Relaxed structures: Pb3ZrNb2O9

A uniaxial stress strained Pb3ZrNb2O9 along [001]. Positive strain is tensile. The atoms and the rest of the lattice relaxed, so that the only stress is the imposed one.

Pb3ZrNb2O9 (P4mm), -0.8% uniaxial strain along [001], relaxed in PBEsol:
{"group": "P4mm", "cell": {"a": 4.088, "c": 12.195}, "sites": [["Nb", "1b", 0.5, 0.5, 0.5158], ["Nb", "1b", 0.5, 0.5, 0.8431], ["O", "1b", 0.5, 0.5, 0.0034], ["O", "1b", 0.5, 0.5, 0.3475], ["O", "1b", 0.5, 0.5, 0.6778], ["O", "2c", 0, 0.5, 0.1633], ["O", "2c", 0, 0.5, 0.5108], ["O", "2c", 0, 0.5, 0.8361], ["Pb", "1a", 0, 0, 0.0299], ["Pb", "1a", 0, 0, 0.3727], ["Pb", "1a", 0, 0, 0.6995], ["Zr", "1b", 0.5, 0.5, 0.1801]]}

Pb3ZrNb2O9 (P4mm), +0.8% uniaxial strain along [001], relaxed in PBEsol:
{"group": "P4mm", "cell": {"a": 4.07, "c": 12.392}, "sites": [["Nb", "1b", 0.5, 0.5, 0.517], ["Nb", "1b", 0.5, 0.5, 0.8433], ["O", "1b", 0.5, 0.5, 0.002], ["O", "1b", 0.5, 0.5, 0.3472], ["O", "1b", 0.5, 0.5, 0.6782], ["O", "2c", 0, 0.5, 0.1613], ["O", "2c", 0, 0.5, 0.5117], ["O", "2c", 0, 0.5, 0.8358], ["Pb", "1a", 0, 0, 0.0295], ["Pb", "1a", 0, 0, 0.3743], ["Pb", "1a", 0, 0, 0.6998], ["Zr", "1b", 0.5, 0.5, 0.1815]]}

Pb3ZrNb2O9 (P4mm), +1.6% uniaxial strain along [001], relaxed in PBEsol:
{"group": "P4mm", "cell": {"a": 4.061, "c": 12.49}, "sites": [["Nb", "1b", 0.5, 0.5, 0.5177], ["Nb", "1b", 0.5, 0.5, 0.8435], ["O", "1b", 0.5, 0.5, 0.0009], ["O", "1b", 0.5, 0.5, 0.347], ["O", "1b", 0.5, 0.5, 0.6785], ["O", "2c", 0, 0.5, 0.1602], ["O", "2c", 0, 0.5, 0.5122], ["O", "2c", 0, 0.5, 0.8355], ["Pb", "1a", 0, 0, 0.0293], ["Pb", "1a", 0, 0, 0.3753], ["Pb", "1a", 0, 0, 0.6997], ["Zr", "1b", 0.5, 0.5, 0.1824]]}

Pb3ZrNb2O9 (P4mm), +1.6% uniaxial strain along [001], other dimensions held, relaxed in PBEsol:
{"group": "P4mm", "cell": {"a": 4.079, "c": 12.49}, "sites": [["Nb", "1b", 0.5, 0.5, 0.5174], ["Nb", "1b", 0.5, 0.5, 0.8432], ["O", "1b", 0.5, 0.5, 0.0006], ["O", "1b", 0.5, 0.5, 0.3467], ["O", "1b", 0.5, 0.5, 0.6779], ["O", "2c", 0, 0.5, 0.1603], ["O", "2c", 0, 0.5, 0.5115], ["O", "2c", 0, 0.5, 0.835], ["Pb", "1a", 0, 0, 0.0305], ["Pb", "1a", 0, 0, 0.3771], ["Pb", "1a", 0, 0, 0.7014], ["Zr", "1b", 0.5, 0.5, 0.1821]]}
